Relaxed structures: ZnWSe4

In ZnWSe4, a fraction x of the Zn atoms was replaced by Cd. Every composition used one cell of 12 atoms with 2 of these sites, and the atoms and the lattice relaxed.

ZnCdW2Se8 (P2), relaxed in PBEsol (VASP):
{"group": "P2", "cell": {"a": 5.351, "b": 7.246, "c": 6.735, "beta": 90.71}, "sites": [["Cd", "1b", 0, 0.1362, 0.5], ["Se", "2e", 0.2285, 0.6127, 0.826], ["Se", "2e", 0.236, 0.4082, 0.2904], ["Se", "2e", 0.2713, 0.1098, 0.8393], ["Se", "2e", 0.2893, 0.8894, 0.2842], ["W", "1a", 0, 0.8691, 0], ["W", "1c", 0.5, 0.3742, 0], ["Zn", "1d", 0.5, 0.6365, 0.5]]}

CdWSe4 (Pnc2), relaxed in PBEsol (VASP):
{"group": "Pnc2", "cell": {"a": 6.96, "b": 5.364, "c": 7.265}, "sites": [["Cd", "2a", 0, 0, 0.1316], ["Se", "4c", 0.2255, 0.718, 0.8984], ["Se", "4c", 0.338, 0.2291, 0.6132], ["W", "2b", 0.5, 0, 0.8735]]}
